Crystal record: Sn3Si5 (Pm)

The starting structure is that of Si (Fd-3m), with 3/8 of the Si replaced by Sn in one ordered arrangement.

Method
Structure relaxed by PBE in the program VASP. Also run on that structure: G0W0@PBE (VASP). Relaxed separately: the machine-learned potential MACE-MPA-0 and r2SCAN (VASP).

Computing times, on virtual CPUs of a shared server
Method | k-points | One run
PBE (VASP) | 4×6×3 | 1.9 min on 1 CPU
r2SCAN (VASP) | 4×6×3 | 2.6 min on 1 CPU
HSE06 (VASP) | 3×4×2 | 5.6 min on 1 CPU
G0W0@PBE (VASP) | 2×3×2 | 9.8 min on 16 CPUs
MACE-MPA-0 | n/a | under 1 s on 1 CPU
One run is the wall time to compute the 8-atom cell from scratch, at fixed geometry with those k-points, plus any analysis of its bands, orbitals and charges, which differs between methods.

The G0W0@PBE gap is rough, as its k-mesh is coarse.

Structure
The crystal is monoclinic (Pm). Its primitive cell in extended XYZ format, in Å:
8
Lattice="5.9096 0 0.0126 0 4.1758 0 0.0178 0 8.3384" pbc="T T T"
Si 4.292 0 6.406
Si 2.909 0 8.303
Si 1.354 2.088 4.095
Si 0.221 2.088 2.008
Si 1.607 2.088 0.067
Sn 2.893 0 4.221
Sn 4.583 0 1.956
Sn 5.85 2.088 6.348

Stability
At 0 K, PBE finds no imaginary vibration at the zone centre. In PBE it is unstable against its elements.

Properties
Band gap (eV): PBE gives 0.19, G0W0@PBE gives 0.60, r2SCAN gives 0.42
Formation energy (eV/atom): PBE gives 0.128, MACE-MPA-0 gives 0.121, r2SCAN gives 0.136
Volume per atom (Å³): PBE gives 25.72, MACE-MPA-0 gives 25.51, r2SCAN gives 25.25
Bulk modulus (GPa): PBE gives 62, MACE-MPA-0 gives 69
Harmonic-mean electron mass (m_e): r2SCAN gives 0.199
Harmonic-mean hole mass (m_e): r2SCAN gives 0.14
Shear modulus (GPa): PBE gives 42, MACE-MPA-0 gives 27